Cu2MnPtS4 (I-42m)

Cu2MnPtS4 was modelled from Cu2MnSnS4 (I-42m) by replacing Sn by Pt.

Method
The geometry is from PBEsol (VASP, 500 eV cutoff) under symmetry constraints. Values from the machine-learned potential MACE-MPA-0 follow a separate relaxation.

Computing times, on virtual CPUs of a shared server
Method | k-points | One run
PBEsol (VASP) | 9×9×9 | 3.4 min on 6 CPUs
MACE-MPA-0 | n/a | under 1 s on 1 CPU
One run is the wall time to compute the 8-atom cell from scratch, at fixed geometry with those k-points, plus any analysis of its bands, orbitals and charges, which differs between methods.

The formation energy's elemental references include antiferromagnetic fcc Mn and the S8 molecule. Bulk Cu2MnPtS4 was computed with parallel spins. At its relaxed geometry under PBEsol, one antiparallel start ends about 45 meV per magnetic atom higher, and no other order was tried.

Properties
Property | Method and value
Formation energy (eV/atom) | PBEsol gives −0.290, MACE-MPA-0 gives −0.293
Spin moment per atom (μB) | PBEsol gives 0.20
Volume per atom (Å³) | PBEsol gives 17.24, MACE-MPA-0 gives 18.65
Bulk modulus (GPa) | MACE-MPA-0 gives 69

It has no band gap in PBEsol, and the states at the Fermi level are mainly Mn d, S p and Pt d.

Stability
At 0 K, MACE-MPA-0 finds no imaginary vibration in a supercell of 64 atoms.

Structure
The crystal is tetragonal (I-42m). Its primitive cell in JSON:
{"lattice_angstrom": [[-2.6191, 2.6191, 5.028], [2.6191, -2.6191, 5.028], [2.6191, 2.6191, -5.028]], "species": ["S", "S", "S", "S", "Mn", "Cu", "Cu", "Pt"], "fractional": [[0.3596, 0.8884, 0.0], [0.8884, 0.3596, 0.0], [0.6404, 0.6404, 0.5289], [0.1116, 0.1116, 0.4711], [0.0, 0.0, 0.0], [0.75, 0.25, 0.5], [0.25, 0.75, 0.5], [0.5, 0.5, 0.0]]}